Relaxed structures: TiTa2Si6

In TiTa2Si6, every Ta atom was replaced by V, Nb, Mo or Hf. Each began in the structure of TiTa2Si6, and the atoms and the lattice relaxed within its symmetry.

TiTa2Si6 (C222), relaxed in PW91 (GPAW):
{"group": "C222", "cell": {"a": 4.781, "b": 8.314, "c": 6.607}, "sites": [["Si", "4g", 0, 0.1564, 0], ["Si", "8l", 0.2448, 0.0798, 0.3307], ["Ta", "4k", 0.25, 0.25, 0.6661], ["Ti", "2b", 0, 0.5, 0]]}

TiV2Si6 (C222), relaxed in PW91 (GPAW):
{"group": "C222", "cell": {"a": 4.649, "b": 8.018, "c": 6.443}, "sites": [["Si", "4g", 0, 0.1598, 0], ["Si", "8l", 0.2445, 0.0836, 0.3368], ["Ti", "2b", 0, 0.5, 0], ["V", "4k", 0.25, 0.25, 0.6679]]}

TiV2Si6 (C222), relaxed in LDA (SIESTA):
{"group": "C222", "cell": {"a": 4.563, "b": 7.874, "c": 6.35}, "sites": [["Si", "4g", 0, 0.1605, 0], ["Si", "8l", 0.2449, 0.0836, 0.3365], ["Ti", "2b", 0, 0.5, 0], ["V", "4k", 0.25, 0.25, 0.6676]]}

TiNb2Si6 (C222), relaxed in PW91 (GPAW):
{"group": "C222", "cell": {"a": 4.785, "b": 8.32, "c": 6.613}, "sites": [["Nb", "4k", 0.25, 0.25, 0.667], ["Si", "4g", 0, 0.1562, 0], ["Si", "8l", 0.2448, 0.0805, 0.3315], ["Ti", "2b", 0, 0.5, 0]]}

TiNb2Si6 (C222), relaxed in LDA (SIESTA):
{"group": "C222", "cell": {"a": 4.707, "b": 8.181, "c": 6.532}, "sites": [["Nb", "4k", 0.25, 0.25, 0.6668], ["Si", "4g", 0, 0.1571, 0], ["Si", "8l", 0.2452, 0.0805, 0.3311], ["Ti", "2b", 0, 0.5, 0]]}

TiMo2Si6 (C222), relaxed in PW91 (GPAW):
{"group": "C222", "cell": {"a": 4.712, "b": 8.117, "c": 6.505}, "sites": [["Mo", "4k", 0.25, 0.25, 0.6678], ["Si", "4g", 0, 0.1575, 0], ["Si", "8l", 0.2442, 0.0826, 0.332], ["Ti", "2b", 0, 0.5, 0]]}

TiMo2Si6 (C222), relaxed in LDA (SIESTA):
{"group": "C222", "cell": {"a": 4.633, "b": 7.986, "c": 6.427}, "sites": [["Mo", "4k", 0.25, 0.25, 0.6673], ["Si", "4g", 0, 0.1581, 0], ["Si", "8l", 0.2446, 0.0822, 0.3315], ["Ti", "2b", 0, 0.5, 0]]}

TiHf2Si6 (C222), relaxed in PW91 (GPAW):
{"group": "C222", "cell": {"a": 4.881, "b": 8.544, "c": 6.787}, "sites": [["Hf", "4k", 0.25, 0.25, 0.6648], ["Si", "4g", 0, 0.1597, 0], ["Si", "8l", 0.2426, 0.078, 0.3267], ["Ti", "2b", 0, 0.5, 0]]}

TiHf2Si6 (C222), relaxed in LDA (SIESTA):
{"group": "C222", "cell": {"a": 4.787, "b": 8.366, "c": 6.683}, "sites": [["Hf", "4k", 0.25, 0.25, 0.6648], ["Si", "4g", 0, 0.161, 0], ["Si", "8l", 0.2433, 0.0785, 0.3272], ["Ti", "2b", 0, 0.5, 0]]}

TiHf2Si6 (C222), held on the lattice of TiTa2Si6, relaxed in PW91 (GPAW):
{"group": "C222", "cell": {"a": 4.78, "b": 8.313, "c": 6.607}, "sites": [["Hf", "4k", 0.25, 0.25, 0.6648], ["Si", "4g", 0, 0.1601, 0], ["Si", "8l", 0.243, 0.0781, 0.3264], ["Ti", "2b", 0, 0.5, 0]]}

TiHf2Si6 (C222), held on the lattice of TiTa2Si6, relaxed in LDA (SIESTA):
{"group": "C222", "cell": {"a": 4.694, "b": 8.158, "c": 6.515}, "sites": [["Hf", "4k", 0.25, 0.25, 0.6648], ["Si", "4g", 0, 0.1612, 0], ["Si", "8l", 0.2438, 0.0786, 0.3269], ["Ti", "2b", 0, 0.5, 0]]}
